Relaxed structures: Ga2TeSe

Sheets with different numbers of (001) layers were taken from layered Ga2TeSe, stacked as in the bulk. Indices refer to the conventional cell of the ordered crystal (Cm). Each sheet stands free in vacuum, and its atoms and in-plane lattice relaxed.

Ga2TeSe (Cm), relaxed in PBE+D3(BJ) (VASP) (doubtful):
{"group": "Cm", "cell": {"a": 10.489, "b": 3.983, "c": 5.293, "beta": 105.94}, "sites": [["Ga", "2a", 0.1068, 0, 0.9394], ["Ga", "2a", 0.3893, 0.5, 0.0342], ["Se", "2a", 0.1662, 0.5, 0.6977], ["Te", "2a", 0.3376, 0, 0.3287]]}

A sheet of Ga2TeSe (Cm), 1 layer, relaxed in PBE+D3(BJ) (VASP):
4
Lattice="3.9319 0 0 -1.966 4.9462 0 0 0 16.1985" pbc="T T F"
Se 1.966 2.097 6.382
Ga 0 1.175 7.658
Ga 1.966 3.766 8.273
Te 0 2.855 9.825

A sheet of Ga2TeSe (Cm), 2 layers, relaxed in PBE+D3(BJ) (VASP) (doubtful):
8
Lattice="3.9412 0 0 -1.9706 5.0253 0 0 0 21.2021" pbc="T T F"
Se 1.971 2.141 6.06
Ga 0 1.201 7.325
Ga 1.971 3.856 7.91
Te 0 2.923 9.445
Se 1.971 0.714 11.767
Ga 1.971 4.799 13.025
Ga 1.971 2.429 13.607
Te 0 1.501 15.151

A sheet of Ga2TeSe (Cm), 3 layers, relaxed in PBE+D3(BJ) (VASP) (doubtful):
12
Lattice="3.9509 0 0 -1.9754 5.0809 0 0 0 26.2057" pbc="T T F"
Se 1.975 2.157 5.894
Ga 0 1.207 7.154
Ga 1.975 3.902 7.717
Te 0 2.961 9.244
Se 1.975 0.73 11.447
Ga 1.975 4.86 12.694
Ga 1.975 2.484 13.247
Te 0 1.542 14.771
Se 0 4.392 16.969
Ga 1.975 3.444 18.22
Ga 1.975 1.058 18.781
Te 0 0.121 20.319
